Relaxed structures: AgCd

In AgCd, every Cd atom was replaced by Li or Mg. Each began in the structure of AgCd, and the atoms and the lattice relaxed within its symmetry.

AgMg (Pm-3m), held on the lattice of AgCd, relaxed in PBE (GPAW):
{"group": "Pm-3m", "cell": {"a": 3.381}, "sites": [["Ag", "1a", 0, 0, 0], ["Mg", "1b", 0.5, 0.5, 0.5]]}
